Relaxed structures: CoNiCu2

In CoNiCu2, every Co atom was replaced by Ag or Ir. Each began in the structure of CoNiCu2, and the atoms and the lattice relaxed within its symmetry.

AgNiCu2 (P4mm), relaxed in PBE (SIESTA):
{"group": "P4mm", "cell": {"a": 2.802, "c": 6.698}, "sites": [["Ag", "1a", 0, 0, 0.9961], ["Cu", "1a", 0, 0, 0.5044], ["Cu", "1b", 0.5, 0.5, 0.2784], ["Ni", "1b", 0.5, 0.5, 0.7211]]}

IrNiCu2 (P4mm), relaxed in PBE (SIESTA):
{"group": "P4mm", "cell": {"a": 2.644, "c": 7.104}, "sites": [["Cu", "1a", 0, 0, 0.5038], ["Cu", "1b", 0.5, 0.5, 0.2607], ["Ir", "1a", 0, 0, 0.9912], ["Ni", "1b", 0.5, 0.5, 0.7443]]}

AgNiCu2 (P4mm), held on the lattice of CoNiCu2, relaxed in PBEsol (VASP):
{"group": "P4mm", "cell": {"a": 2.479, "c": 7.063}, "sites": [["Ag", "1a", 0, 0, 0.9974], ["Cu", "1a", 0, 0, 0.5031], ["Cu", "1b", 0.5, 0.5, 0.2699], ["Ni", "1b", 0.5, 0.5, 0.7296]]}

AgNiCu2 (P4mm), held on the lattice of CoNiCu2, relaxed in PBE (SIESTA):
{"group": "P4mm", "cell": {"a": 2.518, "c": 7.183}, "sites": [["Ag", "1a", 0, 0, 0.9972], ["Cu", "1a", 0, 0, 0.503], ["Cu", "1b", 0.5, 0.5, 0.2712], ["Ni", "1b", 0.5, 0.5, 0.7285]]}
